Computed properties of TiTaGe2 (Amm2)

The starting structure is that of TiSi (Pmm2), with half of the Ti replaced by Ta and Si replaced by Ge in one ordered arrangement.

Method
We optimised the atoms and lattice with plane-wave PBEsol in our DFT code, keeping the symmetry. We then ran r2SCAN+rVV10 (VASP) on the result.

Computing times, on virtual CPUs of a shared Intel Xeon (Granite Rapids) server
Method | k-points | One run
PBEsol (our DFT code) | 5×15×15 | 2.2 min on 1 CPU
r2SCAN+rVV10 (VASP) | 5×15×15 | not given
One run is the wall time to compute the 4-atom cell from scratch, at fixed geometry with those k-points, plus any analysis of its bands, orbitals and charges, which differs between methods.

The relaxed crystal lies within 0.1 Å of the higher symmetry P-6m2. In a test of crystals so near a higher symmetry, about one in twenty had stopped over 1 meV per atom short of its minimum. The density of states is a broadened average over interpolated bands, and can be 20% or more from the value at the Fermi level itself. The Fermi velocity is from interpolated bands, which at times puts it 10 to 20% too low.

Structure
The crystal is orthorhombic (Amm2). Its primitive cell in extended XYZ format, in Å:
4
Lattice="0 -8.4063 0 1.4989 0 2.5574 -1.4989 0 2.5574" pbc="T T T"
Ti 0 0 4.954
Ge 0 -2.064 3.239
Ge 0 -6.343 3.239
Ta 0 -4.203 4.952

Properties
Property | PBEsol | r2SCAN+rVV10
Formation energy (eV/atom) | −0.367 | n/a
Volume per atom (Å³) | 16.11 | n/a
Bulk modulus (GPa) | 157 | n/a
Density of states at E_F (states/eV per atom) | 0.44 | 0.39
Shear modulus (GPa) | 48 | n/a
Debye temperature from elasticity (K) | 295 | n/a
Highest phonon at Γ (cm⁻¹) | 314 | n/a
Mean Fermi velocity (10⁵ m/s) | 6.3 | 7.1

It has no band gap in PBEsol, and the states at the Fermi level are mainly Ti d and Ta d. The machine-learned potential SevenNet-l3i5 has no result, as it relaxes the parent to another structure.

Stability
At 0 K, PBEsol finds no imaginary vibration at the zone centre.